Crystal record: CsPbCl2I (Pmmm)

The starting structure is that of CsPbI2Br (P2_1/m), with Br replaced by Cl and half of the I replaced by Cl in one ordered arrangement.

We optimised the atoms and lattice with plane-wave PBE in VASP, keeping the symmetry. We then ran the hybrid HSE06@PBE (GPAW) and LDA (GPAW) on the result. For comparison we relaxed it with the machine-learned potential PET-MAD-S 1.6.

Computing times, on virtual CPUs of a shared server
Method | k-points | One run
PBE (VASP) | 6×2×5 | not given
LDA (GPAW) | 6×2×5 | 2.2 min on 4 CPUs
TPSS (VASP) | 6×2×5 | not given
HSE06@PBE (GPAW) | 3×1×3 | 73 s on 4 CPUs
PET-MAD-S 1.6 | n/a | under 1 s on 1 CPU
One run is the wall time to compute the 10-atom cell from scratch, at fixed geometry with those k-points, plus any analysis of its bands, orbitals and charges, which differs between methods.

The HSE06@PBE k-mesh misses a band edge, which was reached by a step of 0.28 eV along the PBE bands. Spin-orbit coupling is left out of the properties listed below, though the crystal holds I and Pb. The formation energy's elemental references include the I2 molecule. In PBE, the conduction edge lies off the points of symmetry and was only roughly located, which at times puts the electron mass 10% or more off. In PBE, the valence edge lies off the points of symmetry and was only roughly located, which at times puts the hole mass 10% or more off.

Orthorhombic, Pmmm (No. 47), with a = 4.625 Å, b = 5.623 Å, c = 16.374 Å
Cl 2t (1/2, 1/2, 0.1841), 2q (0, 0, 0.1188)
I 2q (0, 0, 0.3748)
Cs 1h (1/2, 1/2, 1/2), 1e (0, 1/2, 0)
Pb 2s (1/2, 0, 0.2230)

Pb has 4 Cl at 2.87 to 2.88 and 2 I at 3.39 Å.

Property | Method and value
Band gap (eV) | PBE gives 2.67, HSE06@PBE gives 3.41, LDA gives 2.44
Formation energy (eV/atom) | PBE gives −1.384, PET-MAD-S 1.6 gives −1.600
Volume per atom (Å³) | PBE gives 42.58, PET-MAD-S 1.6 gives 41.24
Bulk modulus (GPa) | PET-MAD-S 1.6 gives 17
Harmonic-mean electron mass (m_e) | PBE gives 0.671
Harmonic-mean hole mass (m_e) | PBE gives 1.06

In PBE the gap is indirect; the valence edge is mainly I p and Cl p; the conduction edge is mainly Pb p.

At 0 K, PET-MAD-S 1.6 finds no imaginary vibration in a supercell of 40 atoms.